Relaxed structures: PtCoO2

In PtCoO2, every Co atom was replaced by Ca, Ge or Sn. Each began in the structure of PtCoO2, and the atoms and the lattice relaxed within its symmetry.

PtCoO2 (R-3m), relaxed in PBEsol (VASP):
{"group": "R-3m", "cell": {"a": 2.809, "c": 17.718}, "sites": [["Co", "3b", 0, 0, 0.5], ["O", "6c", 0, 0, 0.1122], ["Pt", "3a", 0, 0, 0]]}

PtCaO2 (R-3m), relaxed in PBEsol (VASP):
{"group": "R-3m", "cell": {"a": 3.314, "c": 18.751}, "sites": [["Ca", "3b", 0, 0, 0.5], ["O", "6c", 0, 0, 0.1011], ["Pt", "3a", 0, 0, 0]]}

PtSnO2 (R-3m), held on the lattice of PtCoO2, relaxed in PBEsol (VASP):
{"group": "R-3m", "cell": {"a": 2.809, "c": 17.718}, "sites": [["O", "6c", 0, 0, 0.1038], ["Pt", "3a", 0, 0, 0], ["Sn", "3b", 0, 0, 0.5]]}
